Computed properties of GdAgPb (P63/mmc)

This crystal was built from GdCuPb (P63/mmc) by replacing Cu by Ag.

The geometry is from PBE (VASP, 500 eV cutoff) under symmetry constraints. Values from the machine-learned potential SevenNet-l3i5 follow a separate relaxation.

Computing times, on virtual CPUs of a shared server
Method | k-points | One run
PBE (VASP) | 9×9×5 | 2.9 min on 16 CPUs
SevenNet-l3i5 | n/a | under 1 s on 1 CPU
One run is the wall time to compute the 6-atom cell from scratch, at fixed geometry with those k-points, plus any analysis of its bands, orbitals and charges, which differs between methods.

A machine-learned potential finds that this structure, once disturbed, distorts and gains at least 42 meV per atom. The density of states is a broadened average over interpolated bands, and can be 20% or more from the value at the Fermi level itself. The orbitals' densities at the program's own Fermi level add up to more than the PBE density of states. Two such values in three are over 10% too low, and some by half. PBE: Without U the 4f levels lie too near the Fermi level. The spins were started parallel, and another order may lie lower.

data_GdAgPb
_symmetry_space_group_name_H-M 'P63/mmc'
_symmetry_Int_Tables_number 194
_cell_length_a 4.929
_cell_length_b 4.929
_cell_length_c 7.286
_cell_angle_alpha 90
_cell_angle_beta 90
_cell_angle_gamma 120
loop_
_atom_site_label
_atom_site_fract_x
_atom_site_fract_y
_atom_site_fract_z
Ag1 0.3333 0.6667 0.25
Gd1 0 0 0
Pb1 0.6667 0.3333 0.25

At 0 K, SevenNet-l3i5 finds it unstable, with imaginary vibration at the zone centre (down to 71i cm⁻¹).

Formation energy (eV/atom): PBE gives −0.391, SevenNet-l3i5 gives −0.409
Spin moment per atom (μB): PBE gives 2.44
Volume per atom (Å³): PBE gives 25.55, SevenNet-l3i5 gives 25.66
Bulk modulus (GPa): SevenNet-l3i5 gives 60
Density of states at E_F (states/eV per atom): PBE gives 0.71

It has no band gap in PBE, and the states at the Fermi level are mainly Gd f.